Relaxed structures: Y4ScAu5

Films of Y4ScAu5 with (110) faces were cut to different thicknesses. Each has the bulk's composition, and bare surfaces. The in-plane lattice was held at the bulk's, and all atoms relaxed.

Y4ScAu5 (P4/mmm), relaxed in PBEsol:
{"group": "P4/mmm", "cell": {"a": 3.519, "c": 17.512}, "sites": [["Au", "1d", 0.5, 0.5, 0.5], ["Au", "2h", 0.5, 0.5, 0.0876], ["Au", "2h", 0.5, 0.5, 0.2961], ["Sc", "1a", 0, 0, 0], ["Y", "2g", 0, 0, 0.1935], ["Y", "2g", 0, 0, 0.3979]]}

The (110) surface of Y4ScAu5 (P4/mmm), 4.9 Å film, relaxed in r2SCAN:
20
Lattice="17.5912 0 0 0 5.0356 0 0 0 15.4645" pbc="T T F"
Y 3.411 2.518 6.445
Y 6.994 2.518 6.449
Y 10.597 2.518 6.449
Y 14.18 2.518 6.445
Sc 0 2.518 6.59
Au 1.613 0 6.697
Au 5.206 0 6.721
Au 8.796 0 6.723
Au 12.385 0 6.721
Au 15.978 0 6.697
Au 5.206 2.518 8.743
Au 8.796 2.518 8.741
Au 12.385 2.518 8.743
Au 1.613 2.518 8.768
Au 15.978 2.518 8.768
Sc 0 0 8.874
Y 3.411 0 9.02
Y 6.994 0 9.016
Y 10.597 0 9.016
Y 14.18 0 9.02

The (110) surface of Y4ScAu5 (P4/mmm), 4.9 Å film, relaxed in PBEsol:
20
Lattice="17.5126 0 0 0 4.976 0 0 0 15.4645" pbc="T T F"
Y 3.397 2.488 6.445
Y 6.966 2.488 6.448
Y 10.547 2.488 6.448
Y 14.115 2.488 6.445
Sc 0 2.488 6.571
Au 1.604 0 6.73
Au 15.908 0 6.73
Au 5.184 0 6.752
Au 8.756 0 6.751
Au 12.328 0 6.752
Au 1.604 2.488 8.734
Au 5.184 2.488 8.712
Au 8.756 2.488 8.713
Au 12.328 2.488 8.712
Au 15.908 2.488 8.734
Sc 0 0 8.894
Y 3.397 0 9.02
Y 6.966 0 9.017
Y 10.547 0 9.017
Y 14.115 0 9.02

The (110) surface of Y4ScAu5 (P4/mmm), 7.4 Å film, relaxed in r2SCAN:
30
Lattice="17.5912 0 0 0 5.0356 0 0 0 17.9289" pbc="T T F"
Y 3.426 2.518 6.424
Y 6.999 2.518 6.425
Y 10.592 2.518 6.425
Y 14.166 2.518 6.424
Au 5.217 0 6.619
Au 8.796 0 6.627
Au 12.374 0 6.619
Sc 0 2.518 6.619
Au 1.584 0 6.687
Au 16.007 0 6.687
Sc 0 0 8.964
Y 3.438 0 8.964
Y 7.006 0 8.964
Y 10.585 0 8.964
Y 14.153 0 8.964
Au 1.595 2.518 8.964
Au 5.241 2.518 8.964
Au 8.796 2.518 8.964
Au 12.35 2.518 8.964
Au 15.996 2.518 8.964
Au 1.584 0 11.242
Au 16.007 0 11.242
Au 5.217 0 11.31
Au 8.796 0 11.302
Au 12.374 0 11.31
Sc 0 2.518 11.309
Y 3.426 2.518 11.505
Y 6.999 2.518 11.504
Y 10.592 2.518 11.504
Y 14.166 2.518 11.505

The (110) surface of Y4ScAu5 (P4/mmm), 7.4 Å film, relaxed in PBEsol:
30
Lattice="17.5126 0 0 0 4.976 0 0 0 17.9289" pbc="T T F"
Y 3.41 2.488 6.447
Y 6.968 2.488 6.447
Y 10.545 2.488 6.447
Y 14.102 2.488 6.447
Sc 0 2.488 6.619
Au 1.579 0 6.715
Au 5.193 0 6.653
Au 8.756 0 6.666
Au 12.32 0 6.653
Au 15.933 0 6.715
Sc 0 0 8.964
Y 3.421 0 8.964
Y 6.973 0 8.964
Y 10.54 0 8.964
Y 14.091 0 8.964
Au 1.57 2.488 8.964
Au 5.214 2.488 8.964
Au 8.756 2.488 8.964
Au 12.298 2.488 8.964
Au 15.943 2.488 8.964
Au 1.579 0 11.213
Au 15.933 0 11.213
Au 5.193 0 11.275
Au 8.756 0 11.263
Au 12.32 0 11.275
Sc 0 2.488 11.31
Y 3.41 2.488 11.482
Y 6.968 2.488 11.482
Y 10.545 2.488 11.482
Y 14.102 2.488 11.482

The (110) surface of Y4ScAu5 (P4/mmm), 9.9 Å film, relaxed in r2SCAN:
40
Lattice="17.5912 0 0 0 5.0356 0 0 0 20.3934" pbc="T T F"
Y 6.995 2.518 6.308
Y 10.597 2.518 6.308
Y 3.4 2.518 6.382
Y 14.191 2.518 6.382
Au 5.221 0 6.614
Au 8.796 0 6.611
Au 12.371 0 6.614
Sc 0 2.518 6.576
Au 1.566 0 6.722
Au 16.025 0 6.722
Au 5.26 2.518 8.744
Au 8.796 2.518 8.697
Au 12.332 2.518 8.744
Au 1.581 2.518 8.872
Au 16.011 2.518 8.872
Sc 0 0 9.043
Y 3.455 0 8.969
Y 7.022 0 8.97
Y 10.569 0 8.97
Y 14.136 0 8.969
Sc 0 2.518 11.35
Y 3.455 2.518 11.424
Y 7.022 2.518 11.423
Y 10.569 2.518 11.423
Y 14.136 2.518 11.424
Au 1.581 0 11.521
Au 16.011 0 11.521
Au 5.26 0 11.649
Au 12.332 0 11.649
Au 8.796 0 11.696
Au 1.566 2.518 13.672
Au 16.025 2.518 13.672
Sc 0 0 13.817
Au 5.221 2.518 13.78
Au 8.796 2.518 13.782
Au 12.371 2.518 13.78
Y 3.4 0 14.011
Y 14.191 0 14.011
Y 6.995 0 14.085
Y 10.597 0 14.085

The (110) surface of Y4ScAu5 (P4/mmm), 9.9 Å film, relaxed in PBEsol:
40
Lattice="17.5126 0 0 0 4.976 0 0 0 20.3934" pbc="T T F"
Y 6.962 2.488 6.345
Y 10.551 2.488 6.345
Y 3.382 2.488 6.414
Y 14.13 2.488 6.414
Sc 0 2.488 6.571
Au 5.197 0 6.671
Au 8.756 0 6.669
Au 12.316 0 6.671
Au 1.556 0 6.769
Au 15.957 0 6.769
Au 5.231 2.488 8.744
Au 8.756 2.488 8.703
Au 12.282 2.488 8.744
Au 1.569 2.488 8.851
Au 15.944 2.488 8.851
Y 3.435 0 8.995
Y 6.987 0 8.994
Y 10.525 0 8.994
Y 14.078 0 8.995
Sc 0 0 9.067
Sc 0 2.488 11.327
Y 3.435 2.488 11.399
Y 6.987 2.488 11.399
Y 10.525 2.488 11.399
Y 14.078 2.488 11.399
Au 1.569 0 11.542
Au 15.944 0 11.542
Au 5.231 0 11.649
Au 12.282 0 11.649
Au 8.756 0 11.691
Au 1.556 2.488 13.625
Au 15.957 2.488 13.625
Au 5.197 2.488 13.723
Au 8.756 2.488 13.725
Au 12.316 2.488 13.723
Sc 0 0 13.822
Y 3.382 0 13.979
Y 6.962 0 14.049
Y 10.551 0 14.049
Y 14.13 0 13.979
